Relaxed structures: RuNi

Films of RuNi with (10-10) faces were cut to different thicknesses. Each has the bulk's composition, and bare surfaces. Indices refer to the conventional cell of the ordered crystal (R-3m). On the cubic axes of the simpler crystal in which Ni and Ru aren't told apart, (10-10) is of the type {211}. The in-plane lattice was held at the bulk's, and all atoms relaxed.

The (10-10) surface of RuNi (R-3m), 6.1 Å film, relaxed in PBE (VASP):
16
Lattice="2.6198 0 0 0 12.615 0 0 0 18.2938" pbc="T T F"
Ru 1.31 2.226 6.607
Ni 1.31 8.41 6.702
Ru 0 10.478 7.278
Ni 0 4.235 7.371
Ni 1.31 0.001 7.927
Ru 1.31 6.303 8.054
Ru 0 2.013 8.787
Ni 0 8.445 8.765
Ni 1.31 4.17 9.529
Ru 1.31 10.602 9.507
Ru 0 6.312 10.24
Ni 0 -0.001 10.367
Ni 1.31 8.38 10.923
Ru 1.31 2.137 11.015
Ni 0 4.205 11.592
Ru 0 10.389 11.687
